Relaxed structures: Cs4RuO4

In Cs4RuO4, one O atom in 16 was replaced by N, S or Br. All runs used one cell of 36 atoms, in which the atoms and the lattice relaxed.

Cs4RuO4 (I4/m), spin-polarized, not the ground state, relaxed in r2SCAN:
{"group": "I4/m", "cell": {"a": 8.631, "c": 5.945}, "sites": [["Cs", "8h", 0.1088, 0.7036, 0.5], ["O", "8h", 0.0655, 0.79, 0], ["Ru", "2a", 0, 0, 0]]}

Cs4RuO4 (I4/m), spin-polarized, not the ground state, relaxed in PBEsol:
{"group": "I4/m", "cell": {"a": 8.519, "c": 5.888}, "sites": [["Cs", "8h", 0.1101, 0.7045, 0.5], ["O", "8h", 0.0656, 0.7877, 0], ["Ru", "2a", 0, 0, 0]]}

N substituting for O in Cs4RuO4 (I4/m), 1 in 16, spin-polarized, not the ground state, relaxed in r2SCAN:
36
Lattice="0.0089 -8.6352 5.9347 -8.6646 0.0089 5.9347 -8.6646 0.0089 -5.9347" pbc="T T T"
Cs -9.6 -2.539 -2.941
Cs -6.098 -0.935 -2.948
O -8.082 -6.83 0
Cs -10.381 -5.248 0
Cs -6.876 -3.372 0
Cs -12.066 -1.851 0
O -9.233 -1.861 0
Cs -3.38 -1.75 0
O -15.513 -0.566 0
O -6.934 -0.532 0
Cs -11.242 -7.668 2.912
Cs -9.6 -2.539 2.941
Cs -6.098 -0.935 2.948
O -13.554 -6.112 2.967
Cs -7.707 -6.068 2.988
O -4.89 -6.121 2.968
O -11.175 -4.867 2.969
O -2.51 -4.876 2.965
Ru -12.989 -4.3 2.967
Ru -4.324 -4.309 2.967
O -14.799 -3.734 2.956
O -6.134 -3.743 2.979
O -12.423 -2.487 2.976
O -3.759 -2.495 2.958
Ru -8.774 -8.593 5.935
N -10.414 -8.087 5.935
O -1.798 -8.073 5.935
Cs -13.938 -6.867 5.935
Cs -5.268 -6.878 5.935
O -8.07 -6.769 5.935
Cs -10.386 -5.167 5.935
Cs -6.911 -3.386 5.935
O -9.235 -1.816 5.935
Ru -8.657 -0.005 5.935
Cs -7.707 -6.068 8.882
Cs -11.242 -7.668 8.957

N substituting for O in Cs4RuO4 (I4/m), 1 in 16, spin-polarized, not the ground state, relaxed in PBEsol:
36
Lattice="0.0115 -8.5254 5.8733 -8.5556 0.0115 5.8733 -8.5556 0.0115 -5.8733" pbc="T T T"
Cs -9.495 -2.494 -2.911
Cs -6.026 -0.936 -2.918
O -7.977 -6.72 0
Cs -10.259 -5.189 0
Cs -6.78 -3.319 0
Cs -11.896 -1.828 0
O -9.118 -1.85 0
Cs -3.324 -1.739 0
O -15.301 -0.551 0
O -6.831 -0.525 0
Cs -11.089 -7.553 2.893
O -4.827 -6.06 2.94
O -13.382 -6.049 2.933
O -11.015 -4.799 2.937
O -2.459 -4.811 2.936
Ru -4.269 -4.252 2.938
Ru -12.824 -4.24 2.936
O -14.632 -3.683 2.925
O -6.076 -3.694 2.948
Cs -9.495 -2.494 2.911
O -12.268 -2.43 2.946
O -3.712 -2.442 2.927
Cs -6.026 -0.936 2.918
Cs -7.593 -5.998 2.958
Ru -8.663 -8.483 5.873
N -10.312 -7.978 5.873
O -1.789 -7.97 5.873
Cs -13.765 -6.766 5.873
Cs -5.206 -6.784 5.873
O -7.969 -6.667 5.873
Cs -10.257 -5.12 5.873
Cs -6.815 -3.329 5.873
O -9.117 -1.806 5.873
Ru -8.548 0 5.873
Cs -7.593 -5.998 8.789
Cs -11.089 -7.553 8.854

S substituting for O in Cs4RuO4 (I4/m), 1 in 16, spin-polarized, not the ground state, relaxed in r2SCAN:
36
Lattice="0.1417 -8.6686 5.9544 -8.9422 0.1387 5.9544 -8.9422 0.1387 -5.9544" pbc="T T T"
Cs -6.282 -0.9 -3.024
Cs -10.071 -2.188 -2.856
O -8.146 -6.739 0
Cs -10.408 -5.092 0
Cs -6.819 -3.419 0
Cs -12.763 -2.069 0
O -9.077 -1.77 0
Cs -3.485 -1.564 0
O -6.632 -0.477 0
O -16.089 -0.377 0
Ru -8.431 -0.034 0
Cs -11.625 -7.423 2.813
O -11.58 -4.626 2.919
O -15.228 -3.564 2.883
O -3.94 -2.422 2.902
Cs -10.071 -2.188 2.856
O -5.015 -6.058 2.953
Cs -7.848 -6.046 2.999
O -13.957 -5.919 3.001
O -2.638 -4.764 3.035
Ru -4.464 -4.245 2.971
Ru -13.407 -4.106 2.983
Cs -6.282 -0.9 3.024
O -6.286 -3.703 3.071
O -12.882 -2.283 3.053
Ru -17.731 -8.39 5.954
S -10.726 -8.135 5.954
O -1.629 -8.008 5.954
O -8.079 -6.864 5.954
Cs -14.236 -6.809 5.954
Cs -5.258 -6.57 5.954
Cs -10.795 -4.851 5.954
Cs -7.371 -3.292 5.954
O -9.589 -1.641 5.954
Cs -7.848 -6.046 8.91
Cs -11.625 -7.423 9.096

S substituting for O in Cs4RuO4 (I4/m), 1 in 16, spin-polarized, not the ground state, relaxed in PBEsol:
36
Lattice="0.149 -8.5563 5.8937 -8.8227 0.1464 5.8937 -8.8227 0.1464 -5.8937" pbc="T T T"
Cs -6.21 -0.896 -2.989
Cs -9.948 -2.128 -2.827
O -8.019 -6.632 0
Cs -10.253 -5.035 0
Cs -6.73 -3.349 0
Cs -12.54 -2.062 0
O -8.982 -1.758 0
Cs -3.431 -1.541 0
O -6.542 -0.469 0
O -15.85 -0.361 0
Ru -8.34 -0.022 0
Ru -17.629 0.287 0
Cs -11.453 -7.294 2.797
Cs -9.948 -2.128 2.827
O -4.939 -5.993 2.921
O -11.403 -4.544 2.879
Ru -4.403 -4.181 2.94
O -15.043 -3.507 2.863
O -3.889 -2.363 2.869
Cs -7.719 -5.98 2.97
O -13.762 -5.847 2.973
O -2.58 -4.691 3.015
Ru -13.226 -4.035 2.954
O -6.22 -3.653 3.031
O -12.712 -2.216 3.025
Cs -6.21 -0.896 2.989
S -10.577 -8.007 5.894
O -1.612 -7.908 5.894
Cs -14.041 -6.698 5.894
O -7.963 -6.744 5.894
Cs -5.195 -6.487 5.894
Cs -10.653 -4.76 5.894
Cs -7.254 -3.234 5.894
O -9.458 -1.638 5.894
Cs -7.719 -5.98 8.817
Cs -11.453 -7.294 8.99

Br substituting for O in Cs4RuO4 (I4/m), 1 in 16, spin-polarized, not the ground state, relaxed in r2SCAN:
36
Lattice="0.5056 -8.544 5.9398 -9.5583 0.5013 5.9398 -9.5583 0.5013 -5.9398" pbc="T T T"
Cs -6.586 -0.76 -3.038
Cs -10.851 -1.479 -2.78
Ru -9.133 -7.959 0
O -8.395 -6.189 0
Cs -10.715 -4.419 0
Cs -6.941 -3.353 0
Cs -14.118 -1.649 0
O -9.343 -1.553 0
Cs -3.688 -1.291 0
O -6.59 -0.363 0
Ru -8.386 -0.018 0
O -17.445 0.335 0
O -15.883 -3.028 2.388
Cs -12.253 -6.701 2.691
Cs -10.851 -1.479 2.78
O -5.068 -5.817 2.863
O -2.694 -4.457 2.92
Ru -14.095 -3.487 2.947
O -4.11 -2.137 2.906
Cs -7.943 -5.828 3.042
O -12.253 -3.955 3.02
Ru -4.537 -3.988 2.992
O -13.668 -1.635 3.033
Cs -6.586 -0.76 3.038
O -14.626 -5.316 3.077
Cs -2.695 -7.202 3.249
O -6.325 -3.529 3.552
O -1.324 -7.71 5.94
Br -11.509 -7.569 5.94
O -8.192 -6.801 5.94
Cs -15.054 -6.212 5.94
Cs -5.389 -5.941 5.94
Cs -11.704 -4.096 5.94
Cs -8.169 -2.911 5.94
O -10.378 -1.166 5.94
Cs -7.943 -5.828 8.837

Br substituting for O in Cs4RuO4 (I4/m), 1 in 16, spin-polarized, not the ground state, relaxed in PBEsol:
36
Lattice="0.5223 -8.4148 5.8734 -9.4459 0.519 5.8734 -9.4459 0.519 -5.8734" pbc="T T T"
Cs -6.524 -0.745 -2.966
Cs -10.717 -1.393 -2.715
O -8.274 -6.069 0
Cs -10.553 -4.324 0
Cs -6.843 -3.274 0
Cs -13.996 -1.55 0
O -9.218 -1.559 0
Cs -3.656 -1.252 0
O -6.478 -0.357 0
Ru -8.291 -0.004 0
O -17.24 0.357 0
O -15.689 -2.945 2.355
Cs -12.086 -6.553 2.671
Cs -10.717 -1.393 2.715
O -4.983 -5.724 2.819
O -2.637 -4.365 2.905
Ru -13.913 -3.385 2.906
O -4.05 -2.066 2.886
Cs -7.812 -5.752 3.026
Ru -4.467 -3.904 2.968
O -12.083 -3.846 2.968
O -13.496 -1.547 2.988
Cs -6.524 -0.745 2.966
O -14.428 -5.205 3.054
Cs -2.64 -7.072 3.202
O -6.243 -3.464 3.518
Ru 0.432 -8.345 5.873
O -1.307 -7.593 5.873
Br -11.343 -7.407 5.873
O -8.04 -6.649 5.873
Cs -14.883 -6.084 5.873
Cs -5.289 -5.866 5.873
Cs -11.596 -3.982 5.873
Cs -8.088 -2.853 5.873
O -10.275 -1.153 5.873
Cs -7.812 -5.752 8.721
